Computed properties of In4Ga2N3As3 (P3m1)

This crystal was derived from In4Ga2P3As3 (P3m1; itself made from InAs by substitution) by replacing P by N.

How was it computed?
Our DFT code relaxed the cell in r2SCAN, with our DFT code's soft PAW datasets, plane waves to 500 eV, Gaussian smearing of 0.1 eV. A copy was also relaxed with PBEsol (our DFT code) and the machine-learned potential PET-OMAD-S.

Computing times, on virtual CPUs of a shared AMD EPYC server
Method | k-points | One run
r2SCAN (our DFT code) | 9×9×2 | 95 s on 1 CPU
PBEsol (our DFT code) | 9×9×2 | 55 s on 1 CPU
HSE06 (VASP) | 8×8×2 | not given
HSEsol (VASP) | 5×5×1 | not given
PET-OMAD-S | n/a | under 1 s on 1 CPU
One run is the wall time to compute the 12-atom cell from scratch, at fixed geometry with those k-points, plus any analysis of its bands, orbitals and charges, which differs between methods. HSE06 (VASP) takes its exact exchange from every second k-point along each axis.

A machine-learned potential finds that this structure, once disturbed, distorts and gains at least 23 meV per atom. The hardness isn't simulated, but is estimated as 0.151 times the shear modulus, by Teter's empirical rule. In tests on known covalent crystals, that was typically within 20% of the measured hardness, and at times 50% off. It leaves out the hardening of real samples by alloying, dopants and other defects.

Where are the atoms?
The crystal is trigonal (P3m1). Its primitive cell in extended XYZ format, in Å:
12
Lattice="3.7947 0 0 -1.8974 3.2863 0 0 0 19.0653" pbc="T T T"
N 0 2.191 3.497
N 1.897 1.095 5.905
N 1.897 1.095 15.879
Ga 1.897 1.095 3.981
Ga 1.897 1.095 13.938
As 0 0 0.057
As 0 0 9.133
As 0 2.191 12.989
In 0 2.191 1.344
In 0 0 6.491
In 0 2.191 10.393
In 0 0 16.488

What is known of its stability?
At 0 K, PBEsol finds no imaginary vibration at the zone centre.

What does the calculation predict?
Property | r2SCAN | PBEsol | PET-OMAD-S
Formation energy (eV/atom) | −0.055 | 0.048 | 0.032
Volume per atom (Å³) | 19.81 | 19.60 | 19.65
Bulk modulus (GPa) | n/a | 82 | 80
Vickers hardness estimate (GPa) | n/a | 4.0 | 3.8

It has no band gap in r2SCAN. It has none in HSE06 either.